Relaxed structures: BaCrO4

In BaCrO4, every Ba atom was replaced by Ca or Sr. Each began in the structure of BaCrO4, and the atoms and the lattice relaxed within its symmetry.

BaCrO4 (Pnma), relaxed in r2SCAN (VASP):
{"group": "Pnma", "cell": {"a": 9.134, "b": 5.529, "c": 7.347}, "sites": [["Ba", "4c", 0.184, 0.25, 0.155], ["Cr", "4c", 0.0566, 0.25, 0.6947], ["O", "4c", 0.1129, 0.75, 0.3818], ["O", "4c", 0.18, 0.25, 0.5309], ["O", "8d", 0.0817, 0.0067, 0.8237]]}

BaCrO4 (Pnma), relaxed in PBEsol (VASP):
{"group": "Pnma", "cell": {"a": 9.022, "b": 5.477, "c": 7.272}, "sites": [["Ba", "4c", 0.1838, 0.25, 0.1547], ["Cr", "4c", 0.0568, 0.25, 0.6947], ["O", "4c", 0.1135, 0.75, 0.3826], ["O", "4c", 0.1809, 0.25, 0.5301], ["O", "8d", 0.0818, 0.0057, 0.8243]]}

CaCrO4 (Imma), relaxed in PBEsol (VASP):
{"group": "Imma", "cell": {"a": 5.659, "b": 7.547, "c": 7.77}, "sites": [["Ca", "4a", 0, 0, 0], ["Cr", "4e", 0, 0.25, 0.4136], ["O", "8h", 0, 0.073, 0.2937], ["O", "8i", 0.2469, 0.25, 0.5305]]}

SrCrO4 (Pnma), unstable to distortion according to a learned potential, relaxed in PBEsol (VASP):
{"group": "Pnma", "cell": {"a": 8.502, "b": 5.515, "c": 7.052}, "sites": [["Cr", "4c", 0.0563, 0.25, 0.686], ["O", "4c", 0.1198, 0.75, 0.4058], ["O", "4c", 0.1921, 0.25, 0.5216], ["O", "8d", 0.0766, 0.0047, 0.8191], ["Sr", "4c", 0.1798, 0.25, 0.1596]]}

SrCrO4 (Pnma), held on the lattice of BaCrO4, relaxed in r2SCAN (VASP):
{"group": "Pnma", "cell": {"a": 9.129, "b": 5.526, "c": 7.346}, "sites": [["Cr", "4c", 0.0485, 0.25, 0.6842], ["O", "4c", 0.1207, 0.75, 0.3953], ["O", "4c", 0.1725, 0.25, 0.5197], ["O", "8d", 0.0721, 0.0043, 0.8127], ["Sr", "4c", 0.1886, 0.25, 0.1618]]}

SrCrO4 (Pnma), held on the lattice of BaCrO4, relaxed in PBEsol (VASP):
{"group": "Pnma", "cell": {"a": 9.022, "b": 5.48, "c": 7.271}, "sites": [["Cr", "4c", 0.0474, 0.25, 0.6842], ["O", "4c", 0.123, 0.75, 0.3949], ["O", "4c", 0.1711, 0.25, 0.5178], ["O", "8d", 0.0715, 0.0034, 0.8129], ["Sr", "4c", 0.1879, 0.25, 0.1622]]}
